Relaxed structures: Pt2AgZn

In strained Pt2AgZn, one Ag atom in 8 was replaced by Mg or In. All runs used one cell of 32 atoms, in which the atoms and the lattice normal to the strained plane relaxed.

Mg substituting for Ag in Pt2AgZn (Pmmm), under +1% of biaxial strain in the (100) plane ({100} on the underlying tetragonal axes), 1 in 8, relaxed in PBEsol:
{"group": "Fmmm", "cell": {"a": 11.183, "b": 11.63, "c": 14.821}, "sites": [["Ag", "4a", 0, 0, 0], ["Ag", "8d", 0.25, 0, 0.25], ["Ag", "8g", 0.2479, 0, 0], ["Ag", "8i", 0, 0, 0.2495], ["Mg", "4b", 0, 0, 0.5], ["Pt", "32p", 0.1246, 0.1301, 0.3769], ["Pt", "32p", 0.125, 0.1343, 0.1255], ["Zn", "8c", 0, 0.25, 0.25], ["Zn", "8e", 0.25, 0.25, 0], ["Zn", "8f", 0.25, 0.25, 0.25], ["Zn", "8h", 0, 0.2484, 0]]}

In substituting for Ag in Pt2AgZn (Pmmm), under +1% of biaxial strain in the (100) plane ({100} on the underlying tetragonal axes), 1 in 8, relaxed in PBEsol:
{"group": "Fmmm", "cell": {"a": 11.239, "b": 11.63, "c": 14.821}, "sites": [["Ag", "4a", 0, 0, 0], ["Ag", "8d", 0.25, 0, 0.25], ["Ag", "8g", 0.2451, 0, 0], ["Ag", "8i", 0, 0, 0.2507], ["In", "4b", 0, 0, 0.5], ["Pt", "32p", 0.1248, 0.1333, 0.1265], ["Pt", "32p", 0.1254, 0.1319, 0.3769], ["Zn", "8c", 0, 0.25, 0.25], ["Zn", "8e", 0.25, 0.25, 0], ["Zn", "8f", 0.25, 0.25, 0.25], ["Zn", "8h", 0, 0.243, 0]]}
